Relaxed structures: ScAuGa

One point defect at a time was put into ScAuGa: Ga-on-Sc antisite; Ga vacancy; Au-on-Ga antisite. The perfect cell has 36 atoms. Its lattice was held, and the atoms relaxed.

ScAuGa (P63/mmc), relaxed in r2SCAN+D3(BJ)-ATM:
{"group": "P6_3/mmc", "cell": {"a": 4.394, "c": 6.454}, "sites": [["Au", "2c", "1/3", "2/3", 0.25], ["Ga", "2d", "1/3", "2/3", 0.75], ["Sc", "2a", 0, 0, 0]]}

A neutral Ga-on-Sc antisite in ScAuGa (P63/mmc), 36-atom cell, relaxed in r2SCAN:
{"group": "P-31m", "cell": {"a": 7.625, "c": 13.017}, "sites": [["Au", "6k", 0, 0.3345, 0.6182], ["Au", "6k", 0, 0.3397, 0.1371], ["Ga", "1a", 0, 0, 0], ["Ga", "6k", 0, 0.3269, 0.8924], ["Ga", "6k", 0, 0.3312, 0.3616], ["Sc", "1b", 0, 0, 0.5], ["Sc", "2c", "1/3", "2/3", 0], ["Sc", "2d", "1/3", "2/3", 0.5], ["Sc", "2e", 0, 0, 0.2388], ["Sc", "4h", "1/3", "2/3", 0.2486]]}

A neutral Ga-on-Sc antisite in ScAuGa (P63/mmc), 36-atom cell, relaxed in PBEsol:
{"group": "P-31m", "cell": {"a": 7.625, "c": 12.662}, "sites": [["Au", "6k", 0, 0.3341, 0.6188], ["Au", "6k", 0, 0.3388, 0.1355], ["Ga", "1a", 0, 0, 0], ["Ga", "6k", 0, 0.3283, 0.8902], ["Ga", "6k", 0, 0.3316, 0.3636], ["Sc", "1b", 0, 0, 0.5], ["Sc", "2c", "1/3", "2/3", 0], ["Sc", "2d", "1/3", "2/3", 0.5], ["Sc", "2e", 0, 0, 0.2391], ["Sc", "4h", "1/3", "2/3", 0.2488]]}

A neutral Ga-on-Sc antisite in ScAuGa (P63/mmc), 36-atom cell, relaxed in r2SCAN+D3(BJ)-ATM:
{"group": "P-31m", "cell": {"a": 7.61, "c": 12.908}, "sites": [["Au", "6k", 0, 0.3345, 0.6181], ["Au", "6k", 0, 0.3398, 0.1366], ["Ga", "1a", 0, 0, 0], ["Ga", "6k", 0, 0.3268, 0.893], ["Ga", "6k", 0, 0.3312, 0.3616], ["Sc", "1b", 0, 0, 0.5], ["Sc", "2c", "1/3", "2/3", 0], ["Sc", "2d", "1/3", "2/3", 0.5], ["Sc", "2e", 0, 0, 0.2387], ["Sc", "4h", "1/3", "2/3", 0.2486]]}

A neutral Ga vacancy in ScAuGa (P63/mmc), 36-atom cell, relaxed in r2SCAN:
{"group": "P-62m", "cell": {"a": 7.625, "c": 13.017}, "sites": [["Au", "2e", 0, 0, 0.2314], ["Au", "3f", 0, 0.6666, 0], ["Au", "3g", 0, 0.6748, 0.5], ["Au", "4h", "1/3", "2/3", 0.2431], ["Ga", "1a", 0, 0, 0], ["Ga", "2c", "1/3", "2/3", 0], ["Ga", "2d", "1/3", "2/3", 0.5], ["Ga", "6i", 0, 0.6643, 0.27], ["Sc", "6i", 0, 0.3161, 0.3791], ["Sc", "6i", 0, 0.3361, 0.1275]]}

A neutral Ga vacancy in ScAuGa (P63/mmc), 36-atom cell, relaxed in PBEsol:
{"group": "P-62m", "cell": {"a": 7.625, "c": 12.662}, "sites": [["Au", "2e", 0, 0, 0.231], ["Au", "3f", 0, 0.6668, 0], ["Au", "3g", 0, 0.6763, 0.5], ["Au", "4h", "1/3", "2/3", 0.2439], ["Ga", "1a", 0, 0, 0], ["Ga", "2c", "1/3", "2/3", 0], ["Ga", "2d", "1/3", "2/3", 0.5], ["Ga", "6i", 0, 0.6653, 0.2675], ["Sc", "6i", 0, 0.3185, 0.3781], ["Sc", "6i", 0, 0.3362, 0.1268]]}

A neutral Ga vacancy in ScAuGa (P63/mmc), 36-atom cell, relaxed in r2SCAN+D3(BJ)-ATM:
{"group": "P-62m", "cell": {"a": 7.61, "c": 12.908}, "sites": [["Au", "2e", 0, 0, 0.2687], ["Au", "3f", 0, 0.3249, 0], ["Au", "3g", 0, 0.3334, 0.5], ["Au", "4h", "1/3", "2/3", 0.2568], ["Ga", "1b", 0, 0, 0.5], ["Ga", "2c", "1/3", "2/3", 0], ["Ga", "2d", "1/3", "2/3", 0.5], ["Ga", "6i", 0, 0.3355, 0.23], ["Sc", "6i", 0, 0.6639, 0.3726], ["Sc", "6i", 0, 0.6834, 0.1211]]}

A neutral Au-on-Ga antisite in ScAuGa (P63/mmc), 36-atom cell, relaxed in r2SCAN:
{"group": "P-62m", "cell": {"a": 7.625, "c": 13.017}, "sites": [["Au", "1b", 0, 0, 0.5], ["Au", "2e", 0, 0, 0.2361], ["Au", "3f", 0, 0.6666, 0], ["Au", "3g", 0, 0.6476, 0.5], ["Au", "4h", "1/3", "2/3", 0.239], ["Ga", "1a", 0, 0, 0], ["Ga", "2c", "1/3", "2/3", 0], ["Ga", "2d", "1/3", "2/3", 0.5], ["Ga", "6i", 0, 0.6631, 0.2655], ["Sc", "6i", 0, 0.3217, 0.3778], ["Sc", "6i", 0, 0.3335, 0.1262]]}

A neutral Au-on-Ga antisite in ScAuGa (P63/mmc), 36-atom cell, relaxed in PBEsol:
{"group": "P-62m", "cell": {"a": 7.625, "c": 12.662}, "sites": [["Au", "1b", 0, 0, 0.5], ["Au", "2e", 0, 0, 0.2371], ["Au", "3f", 0, 0.6664, 0], ["Au", "3g", 0, 0.6491, 0.5], ["Au", "4h", "1/3", "2/3", 0.241], ["Ga", "1a", 0, 0, 0], ["Ga", "2c", "1/3", "2/3", 0], ["Ga", "2d", "1/3", "2/3", 0.5], ["Ga", "6i", 0, 0.6636, 0.2627], ["Sc", "6i", 0, 0.3222, 0.3776], ["Sc", "6i", 0, 0.333, 0.1259]]}

A neutral Au-on-Ga antisite in ScAuGa (P63/mmc), 36-atom cell, relaxed in r2SCAN+D3(BJ)-ATM:
{"group": "P-62m", "cell": {"a": 7.61, "c": 12.908}, "sites": [["Au", "1a", 0, 0, 0], ["Au", "2e", 0, 0, 0.2638], ["Au", "3f", 0, 0.3522, 0], ["Au", "3g", 0, 0.3334, 0.5], ["Au", "4h", "1/3", "2/3", 0.2606], ["Ga", "1b", 0, 0, 0.5], ["Ga", "2c", "1/3", "2/3", 0], ["Ga", "2d", "1/3", "2/3", 0.5], ["Ga", "6i", 0, 0.3368, 0.2346], ["Sc", "6i", 0, 0.6667, 0.3738], ["Sc", "6i", 0, 0.6781, 0.1222]]}
